Orthorhombic Sc7AlN8 from first principles

The starting structure is that of ScN (Fm-3m), with 1/8 of the Sc replaced by Al in one ordered arrangement.

How was it computed?
We optimised the atoms and lattice with plane-wave LDA in VASP, keeping the symmetry. We then ran r2SCAN+rVV10 (VASP) on the result. For comparison we relaxed it with the machine-learned potential PET-OMAD-S.

Computing times, on virtual CPUs of a shared server
Method | k-points | One run
LDA (VASP) | 5×5×9 | 2.8 min on 6 CPUs
r2SCAN+rVV10 (VASP) | 5×5×9 | 5.9 min on 8 CPUs
PET-OMAD-S | n/a | under 1 s on 1 CPU
One run is the wall time to compute the 16-atom cell from scratch, at fixed geometry with those k-points, plus any analysis of its bands, orbitals and charges, which differs between methods.

Where are the atoms?
The crystal is orthorhombic (Cmmm). Its primitive cell in POSCAR format:
Sc7AlN8
1.0
3.1038 -8.7939 0
3.1038 8.7939 0
0 0 3.1087
N Al Sc
8 1 7
Direct
0.5 0 0
0.624 0.376 0.5
0.7626 0.7626 0
0.8788 0.1212 0.5
0 0.5 0
0.1212 0.8788 0.5
0.2374 0.2374 0
0.376 0.624 0.5
0 0 0.5
0.6291 0.8757 0
0.7503 0.2497 0.5
0.8757 0.6291 0
0.1243 0.3709 0
0.2497 0.7503 0.5
0.3709 0.1243 0
0.5 0.5 0.5

Sc has 6 N at 2.17 to 2.26 Å; Al has 6 N at 2.13 to 2.14 Å.

What does the calculation predict?
Method | Band gap (eV) | Formation energy (eV/atom) | Volume per atom (Å³) | Bulk modulus (GPa)
LDA | 0.00 | −2.189 | 10.61 | n/a
PET-OMAD-S | n/a | −1.971 | 10.81 | 200
r2SCAN+rVV10 | 0.34 | n/a | n/a | n/a

It has no band gap in LDA. LDA in the program GPAW has no result, as it didn't converge within the allowed steps.

What is known of its stability?
At 0 K, PET-OMAD-S finds no imaginary vibration in a supercell of 64 atoms.